Relaxed structures: Sr2RuGa

One point defect at a time was put into Sr2RuGa: Sr vacancy (site 1 of 2); Ga-on-Ru antisite. The perfect cell has 28 atoms. Its lattice was held, and the atoms relaxed.

A neutral Sr vacancy (site 1 of 2) in Sr2RuGa (R3m), 28-atom cell, relaxed in r2SCAN:
{"group": "R3", "cell": {"a": 11.313, "c": 25.024}, "sites": [["Ga", "3a", 0, 0, 0.752], ["Ga", "9b", 0.052, 0.2397, 0.419], ["Ga", "9b", 0.1481, 0.7122, 0.7498], ["Ru", "3a", 0, 0, 0.4176], ["Ru", "9b", 0.0475, 0.2418, 0.0871], ["Ru", "9b", 0.1383, 0.7089, 0.4181], ["Sr", "3a", 0, 0, 0.1701], ["Sr", "9b", 0.0482, 0.2402, 0.6679], ["Sr", "9b", 0.049, 0.2425, 0.8351], ["Sr", "9b", 0.1436, 0.718, 0.001], ["Sr", "9b", 0.1454, 0.7196, 0.1691]]}

A neutral Sr vacancy (site 1 of 2) in Sr2RuGa (R3m), 28-atom cell, relaxed in PBEsol:
{"group": "R3", "cell": {"a": 11.278, "c": 24.21}, "sites": [["Ga", "3a", 0, 0, 0.2481], ["Ga", "9b", 0.0449, 0.8165, 0.918], ["Ga", "9b", 0.1468, 0.4264, 0.2472], ["Ru", "3a", 0, 0, 0.5819], ["Ru", "9b", 0.0406, 0.8038, 0.2489], ["Ru", "9b", 0.1376, 0.4235, 0.5792], ["Sr", "3a", 0, 0, 0.8298], ["Sr", "9b", 0.0518, 0.8119, 0.6657], ["Sr", "9b", 0.0536, 0.8113, 0.4973], ["Sr", "9b", 0.1408, 0.4275, 0.999], ["Sr", "9b", 0.1414, 0.4247, 0.8312]]}

A neutral Ga-on-Ru antisite in Sr2RuGa (R3m), 28-atom cell, relaxed in r2SCAN:
{"group": "R3", "cell": {"a": 11.313, "c": 25.024}, "sites": [["Ga", "3a", 0, 0, 0.5611], ["Ga", "3a", 0, 0, 0.8945], ["Ga", "9b", 0.0482, 0.2446, 0.5613], ["Ga", "9b", 0.1396, 0.7107, 0.8947], ["Ru", "9b", 0.0439, 0.2346, 0.2275], ["Ru", "9b", 0.144, 0.7133, 0.5614], ["Sr", "3a", 0, 0, 0.1426], ["Sr", "3a", 0, 0, 0.3134], ["Sr", "9b", 0.0472, 0.2382, 0.9796], ["Sr", "9b", 0.0474, 0.2382, 0.8096], ["Sr", "9b", 0.1381, 0.715, 0.1429], ["Sr", "9b", 0.1384, 0.7155, 0.313]]}

A neutral Ga-on-Ru antisite in Sr2RuGa (R3m), 28-atom cell, relaxed in PBEsol:
{"group": "R3", "cell": {"a": 11.278, "c": 24.21}, "sites": [["Ga", "3a", 0, 0, 0.0102], ["Ga", "3a", 0, 0, 0.6767], ["Ga", "9b", 0.0462, 0.8077, 0.3434], ["Ga", "9b", 0.1375, 0.4229, 0.6768], ["Ru", "9b", 0.047, 0.8105, 0.6766], ["Ru", "9b", 0.1436, 0.4312, 0.0108], ["Sr", "3a", 0, 0, 0.2576], ["Sr", "3a", 0, 0, 0.4294], ["Sr", "9b", 0.0486, 0.8036, 0.0958], ["Sr", "9b", 0.0489, 0.8036, 0.9246], ["Sr", "9b", 0.1418, 0.4285, 0.2581], ["Sr", "9b", 0.1423, 0.4288, 0.4288]]}
